Orthorhombic Mg3SeO2 from first principles

This crystal was built from MgSe (P63mc) by replacing 66.7% of the Se by O in an ordered pattern.

Method
VASP relaxed the cell in r2SCAN, with PBE PAW potentials (O, Mg, Se), a 520 eV cutoff, Gaussian smearing of 0.02 eV. That geometry also served for the hybrid HSE06 (VASP).

Computing times, on virtual CPUs of a shared Intel Xeon server
Method | k-points | One run
r2SCAN (VASP) | 4×4×4 | 3.4 min on 1 CPU
mBJ (VASP) | 4×4×4 | 3.2 min on 1 CPU
r2SCAN-L (VASP) | 4×4×4 | 2.1 min on 2 CPUs
RS-DDH (VASP) | 2×2×2 | 2.7 min on 1 CPU
HSE06 (VASP) | 3×3×3 | 5.9 min on 2 CPUs
One run is the wall time to compute the 12-atom cell from scratch, at fixed geometry with those k-points, plus any analysis of its bands, orbitals and charges, which differs between methods. One run of RS-DDH (VASP) leaves out the run for its permittivity. Semilocal runs correct the energies, forces and stresses of HSE06 (VASP) for a coarse k-mesh, and a single run's time leaves them out.

For the thermal conductivity, force constants were fitted to randomly displaced supercells, with k-meshes of their own, for the phonons' Boltzmann equation with three-phonon, four-phonon and isotope scattering. The crystal is perfect, ordered and at its 0 K volume, and conduction and scattering by electrons are left out. With r2SCAN or PBEsol, half of about 90 measured crystals came within a fifth and nine in ten within a factor of 2, not counting the softest and most anharmonic, for which no value is given. Heat that tunnels between modes is added, by Wigner's formula. Where no program gave Born charges under r2SCAN, PBEsol's were used, which in eleven tests changed a value by up to 4%. A random alloy can conduct several times less than an ordered one, and tens of times less if its masses differ widely. A learned potential lacks long-range dipole forces, and is typically 10 to 25% from DFT. The HSE06 k-mesh is coarse, which can put its gap about 0.05 eV off.

Properties
Band gap (eV): r2SCAN gives 3.21, HSE06 gives 3.60
Formation energy (eV/atom): r2SCAN gives −2.396
Volume per atom (Å³): r2SCAN gives 15.15
Mean lattice thermal conductivity at 300 K (W/(m K)): r2SCAN gives 8.6

In r2SCAN the gap is indirect; the valence edge is mainly Se p. Local-orbital BLYP in the program SIESTA disagrees on the volume per atom, giving 16.32 Å³.

Stability
At 0 K, r2SCAN finds no imaginary vibration at the zone centre.

Structure
The crystal is orthorhombic (Cmc21). Its primitive cell in fractional coordinates:
a, b, c = 5.532, 6.214, 6.214 Å; α, β, γ = 121.67°, 90°, 90°
Mg 0.9102 0.411 0.0777
Mg 0.0318 0.593 0.6676
Mg 0.0318 0.001 0.2597
Mg 0.4102 0.9223 0.589
Mg 0.5318 0.3324 0.407
Mg 0.5318 0.7403 0.999
Se 0.393 0.3629 0.0295
Se 0.893 0.9705 0.6371
O 0.3842 0.6508 0.6752
O 0.3842 0.0086 0.3175
O 0.8842 0.3248 0.3492
O 0.8842 0.6825 0.9914